Relaxed structures: Sr3SnO

Biaxial strain was applied to Sr3SnO in the (001) plane. Positive strain is tensile. The atoms and the rest of the lattice relaxed, so that the only stress is the imposed one.

Sr3SnO (Pm-3m), relaxed in LDA (ABINIT):
{"group": "Pm-3m", "cell": {"a": 5.021}, "sites": [["O", "1b", 0.5, 0.5, 0.5], ["Sn", "1a", 0, 0, 0], ["Sr", "3c", 0, 0.5, 0.5]]}

Sr3SnO (Pm-3m), relaxed in TPSS (VASP):
{"group": "Pm-3m", "cell": {"a": 5.165}, "sites": [["O", "1b", 0.5, 0.5, 0.5], ["Sn", "1a", 0, 0, 0], ["Sr", "3c", 0, 0.5, 0.5]]}

Sr3SnO (Pm-3m), -1% biaxial strain in the (001) plane, relaxed in r2SCAN (VASP):
{"group": "P4/mmm", "cell": {"a": 5.101, "c": 5.181}, "sites": [["O", "1d", 0.5, 0.5, 0.5], ["Sn", "1a", 0, 0, 0], ["Sr", "1c", 0.5, 0.5, 0], ["Sr", "2e", 0, 0.5, 0.5]]}

Sr3SnO (Pm-3m), -1% biaxial strain in the (001) plane, relaxed in PBEsol (GPAW):
{"group": "P4/mmm", "cell": {"a": 5.05, "c": 5.131}, "sites": [["O", "1d", 0.5, 0.5, 0.5], ["Sn", "1a", 0, 0, 0], ["Sr", "1c", 0.5, 0.5, 0], ["Sr", "2e", 0, 0.5, 0.5]]}

Sr3SnO (Pm-3m), -1% biaxial strain in the (001) plane, relaxed in LDA (ABINIT):
{"group": "P4/mmm", "cell": {"a": 4.972, "c": 5.048}, "sites": [["O", "1d", 0.5, 0.5, 0.5], ["Sn", "1a", 0, 0, 0], ["Sr", "1c", 0.5, 0.5, 0], ["Sr", "2e", 0, 0.5, 0.5]]}

Sr3SnO (Pm-3m), -1% biaxial strain in the (001) plane, relaxed in TPSS (VASP):
{"group": "P4/mmm", "cell": {"a": 5.113, "c": 5.195}, "sites": [["O", "1d", 0.5, 0.5, 0.5], ["Sn", "1a", 0, 0, 0], ["Sr", "1c", 0.5, 0.5, 0], ["Sr", "2e", 0, 0.5, 0.5]]}

Sr3SnO (Pm-3m), -2% biaxial strain in the (001) plane, relaxed in r2SCAN (VASP):
{"group": "P4/mmm", "cell": {"a": 5.05, "c": 5.207}, "sites": [["O", "1d", 0.5, 0.5, 0.5], ["Sn", "1a", 0, 0, 0], ["Sr", "1c", 0.5, 0.5, 0], ["Sr", "2e", 0, 0.5, 0.5]]}

Sr3SnO (Pm-3m), -2% biaxial strain in the (001) plane, relaxed in PBEsol (GPAW):
{"group": "P4/mmm", "cell": {"a": 4.999, "c": 5.157}, "sites": [["O", "1d", 0.5, 0.5, 0.5], ["Sn", "1a", 0, 0, 0], ["Sr", "1c", 0.5, 0.5, 0], ["Sr", "2e", 0, 0.5, 0.5]]}

Sr3SnO (Pm-3m), -2% biaxial strain in the (001) plane, relaxed in LDA (ABINIT):
{"group": "P4/mmm", "cell": {"a": 4.922, "c": 5.075}, "sites": [["O", "1d", 0.5, 0.5, 0.5], ["Sn", "1a", 0, 0, 0], ["Sr", "1c", 0.5, 0.5, 0], ["Sr", "2e", 0, 0.5, 0.5]]}

Sr3SnO (Pm-3m), -2% biaxial strain in the (001) plane, relaxed in TPSS (VASP):
{"group": "P4/mmm", "cell": {"a": 5.062, "c": 5.222}, "sites": [["O", "1d", 0.5, 0.5, 0.5], ["Sn", "1a", 0, 0, 0], ["Sr", "1c", 0.5, 0.5, 0], ["Sr", "2e", 0, 0.5, 0.5]]}

Sr3SnO (Pm-3m), -3% biaxial strain in the (001) plane, relaxed in r2SCAN (VASP):
{"group": "P4/mmm", "cell": {"a": 4.998, "c": 5.233}, "sites": [["O", "1d", 0.5, 0.5, 0.5], ["Sn", "1a", 0, 0, 0], ["Sr", "1c", 0.5, 0.5, 0], ["Sr", "2e", 0, 0.5, 0.5]]}

Sr3SnO (Pm-3m), -3% biaxial strain in the (001) plane, relaxed in PBEsol (GPAW):
{"group": "P4/mmm", "cell": {"a": 4.948, "c": 5.185}, "sites": [["O", "1d", 0.5, 0.5, 0.5], ["Sn", "1a", 0, 0, 0], ["Sr", "1c", 0.5, 0.5, 0], ["Sr", "2e", 0, 0.5, 0.5]]}

Sr3SnO (Pm-3m), -3% biaxial strain in the (001) plane, relaxed in LDA (ABINIT):
{"group": "P4/mmm", "cell": {"a": 4.871, "c": 5.103}, "sites": [["O", "1d", 0.5, 0.5, 0.5], ["Sn", "1a", 0, 0, 0], ["Sr", "1c", 0.5, 0.5, 0], ["Sr", "2e", 0, 0.5, 0.5]]}

Sr3SnO (Pm-3m), -3% biaxial strain in the (001) plane, relaxed in TPSS (VASP):
{"group": "P4/mmm", "cell": {"a": 5.01, "c": 5.249}, "sites": [["O", "1d", 0.5, 0.5, 0.5], ["Sn", "1a", 0, 0, 0], ["Sr", "1c", 0.5, 0.5, 0], ["Sr", "2e", 0, 0.5, 0.5]]}

Sr3SnO (Pm-3m), -3% biaxial strain in the (001) plane, other dimensions held, relaxed in r2SCAN (VASP):
{"group": "P4/mmm", "cell": {"a": 4.998, "c": 5.153}, "sites": [["O", "1d", 0.5, 0.5, 0.5], ["Sn", "1a", 0, 0, 0], ["Sr", "1c", 0.5, 0.5, 0], ["Sr", "2e", 0, 0.5, 0.5]]}

Sr3SnO (Pm-3m), -3% biaxial strain in the (001) plane, other dimensions held, relaxed in PBEsol (GPAW):
{"group": "P4/mmm", "cell": {"a": 4.948, "c": 5.101}, "sites": [["O", "1d", 0.5, 0.5, 0.5], ["Sn", "1a", 0, 0, 0], ["Sr", "1c", 0.5, 0.5, 0], ["Sr", "2e", 0, 0.5, 0.5]]}

Sr3SnO (Pm-3m), -3% biaxial strain in the (001) plane, other dimensions held, relaxed in LDA (ABINIT):
{"group": "P4/mmm", "cell": {"a": 4.871, "c": 5.022}, "sites": [["O", "1d", 0.5, 0.5, 0.5], ["Sn", "1a", 0, 0, 0], ["Sr", "1c", 0.5, 0.5, 0], ["Sr", "2e", 0, 0.5, 0.5]]}

Sr3SnO (Pm-3m), -3% biaxial strain in the (001) plane, other dimensions held, relaxed in TPSS (VASP):
{"group": "P4/mmm", "cell": {"a": 5.01, "c": 5.165}, "sites": [["O", "1d", 0.5, 0.5, 0.5], ["Sn", "1a", 0, 0, 0], ["Sr", "1c", 0.5, 0.5, 0], ["Sr", "2e", 0, 0.5, 0.5]]}
